Relaxed structures: YPt2Ga2

Films of YPt2Ga2 with (100) faces were cut to different thicknesses. Each has the bulk's composition, and bare surfaces. The in-plane lattice was held at the bulk's, and all atoms relaxed.

The (100) surface of YPt2Ga2 (I4/mmm), 4.1 Å film, relaxed in PBE (GPAW):
10
Lattice="10.7669 0 0 0 4.1445 0 0 0 15.0686" pbc="T T F"
Ga 1.423 2.072 5.864
Ga 9.344 2.072 5.864
Pt 2.515 0 6.648
Pt 8.252 0 6.648
Y 5.383 2.072 7.32
Y 0 0 7.749
Pt 2.868 2.072 8.421
Pt 7.899 2.072 8.421
Ga 3.96 0 9.205
Ga 6.806 0 9.205

The (100) surface of YPt2Ga2 (I4/mmm), 6.2 Å film, relaxed in PBE (GPAW):
15
Lattice="10.7669 0 0 0 4.1445 0 0 0 17.1373" pbc="T T F"
Ga 1.342 2.072 6.235
Ga 9.425 2.072 6.235
Pt 2.661 0 6.585
Pt 8.106 0 6.585
Y 5.383 2.072 6.664
Y 0 0 8.569
Ga 4.136 0 8.569
Ga 6.631 0 8.569
Pt 2.624 2.072 8.569
Pt 8.143 2.072 8.569
Y 5.383 2.072 10.473
Pt 2.661 0 10.553
Pt 8.106 0 10.553
Ga 1.342 2.072 10.902
Ga 9.425 2.072 10.902

The (100) surface of YPt2Ga2 (I4/mmm), 8.3 Å film, relaxed in PBE (GPAW):
20
Lattice="10.7669 0 0 0 4.1445 0 0 0 19.2059" pbc="T T F"
Ga 1.395 2.072 6.132
Ga 9.372 2.072 6.132
Pt 2.651 0 6.625
Pt 8.116 0 6.625
Y 5.383 2.072 6.83
Y 0 0 8.198
Pt 2.741 2.072 8.521
Pt 8.026 2.072 8.521
Ga 4.148 0 8.7
Ga 6.619 0 8.7
Ga 1.236 2.072 10.506
Ga 9.531 2.072 10.506
Pt 2.642 0 10.685
Pt 8.124 0 10.685
Y 5.383 2.072 11.008
Y 0 0 12.376
Pt 2.733 2.072 12.581
Pt 8.034 2.072 12.581
Ga 3.988 0 13.074
Ga 6.779 0 13.074
